Relaxed structures: ScPt

In ScPt, every Pt atom was replaced by Al, Ag or Cd. Each began in the structure of ScPt, and the atoms and the lattice relaxed within its symmetry.

ScAl (Pm-3m), relaxed in rev-vdW-DF2 (CP2K):
{"group": "Pm-3m", "cell": {"a": 3.367}, "sites": [["Al", "1a", 0, 0, 0], ["Sc", "1b", 0.5, 0.5, 0.5]]}

ScCd (Pm-3m), relaxed in rev-vdW-DF2 (CP2K):
{"group": "Pm-3m", "cell": {"a": 3.52}, "sites": [["Cd", "1a", 0, 0, 0], ["Sc", "1b", 0.5, 0.5, 0.5]]}

ScCd (Pm-3m), held on the lattice of ScPt, relaxed in PBEsol (VASP):
{"group": "Pm-3m", "cell": {"a": 3.263}, "sites": [["Cd", "1a", 0, 0, 0], ["Sc", "1b", 0.5, 0.5, 0.5]]}

ScCd (Pm-3m), held on the lattice of ScPt, relaxed in rev-vdW-DF2 (CP2K):
{"group": "Pm-3m", "cell": {"a": 3.283}, "sites": [["Cd", "1a", 0, 0, 0], ["Sc", "1b", 0.5, 0.5, 0.5]]}
